Au2CrInO4 (C2/m)

This crystal was built from Cu2CrGaO4 (P-3m1) by replacing Ga by In, then replacing Cu by Au.

Structure relaxed by PBEsol in our DFT code. Also run on that structure: the hybrid HSE06 (VASP) and optB86b-vdW+U (VASP; U = 3.5 eV on Cr d, U = 7 eV on Cu d).

Computing times, on virtual CPUs of a shared AMD EPYC server
Method | k-points | One run
PBEsol (our DFT code) | 7×4×2 | 76 s on 1 CPU
optB86b-vdW+U (VASP) | 7×4×2 | not given
r2SCAN (our DFT code) | 7×4×2 | 68 s on 1 CPU
TM (VASP) | 7×4×2 | not given
r2SCAN0 (VASP) | 4×3×1 | not given
HSE06 (VASP) | 4×3×1 | not given
G0W0@r2SCAN (VASP) | 4×2×1 | not given
PBEsol+DMFT (w2dynamics) | 12×12×4 | not given
One run is the wall time to compute the 16-atom cell from scratch, at fixed geometry with those k-points, plus any analysis of its bands, orbitals and charges, which differs between methods. DMFT's k-points and times are for primitive cells, which can have fewer atoms, and one run covers its bands and all the iterations of its loop.

The relaxed crystal lies within 0.1 Å of the higher symmetry P-3m1. In a test of crystals so near a higher symmetry, about one in twenty had stopped over 1 meV per atom short of its minimum. Bulk Au2CrInO4 was computed with one antiparallel order, which can lower its symmetry. At its relaxed geometry under PBEsol, the parallel order ends about 25 meV per magnetic atom lower, so the moment, gap and stability given are not the ground state's.

The crystal is monoclinic (C2/m). Its 16-atom cell in fractional coordinates:
a, b, c = 3.146, 5.433, 12.264 Å; α, β, γ = 90.17°, 90°, 90°
O 0 0.3343 0.093
O 0.5 0.1657 0.907
O 0 0.334 0.4264
O 0.5 0.166 0.5736
O 0.5 0.8343 0.093
O 0 0.6657 0.907
O 0.5 0.834 0.4264
O 0 0.666 0.5736
Cr 0 0 0.5
Cr 0.5 0.5 0.5
Au 0 0.3344 0.2606
Au 0.5 0.1656 0.7394
Au 0.5 0.8344 0.2606
Au 0 0.6656 0.7394
In 0 0 0
In 0.5 0.5 0

Cr has 6 O at 2.02 to 2.03 Å; In has 6 O at 2.14 Å.

Property | Method and value
Band gap (eV) | PBEsol gives 0.12, HSE06 gives 1.29, optB86b-vdW+U gives 0.20
Formation energy (eV/atom) | PBEsol gives −1.092
Volume per atom (Å³) | PBEsol gives 13.10
Bulk modulus (GPa) | PBEsol gives 156
Shear modulus (GPa) | PBEsol gives 44
Debye temperature from elasticity (K) | PBEsol gives 300

Dynamical mean-field theory (PBEsol+DMFT in w2dynamics; U = 5.7 eV and J = 0.7 eV on Cr d; a static U of 8 eV on O p) describes the paramagnet at 600 K. Such results depend on U and J, and a gap is typically 0.6 eV off. The paramagnet is an insulator, whose states are 3% Cr d just below the gap and 6% just above. It has a gap of about 0.8 eV and unscreened d moments of up to 3.0 μB.

At 0 K, PBEsol finds no imaginary vibration at the zone centre.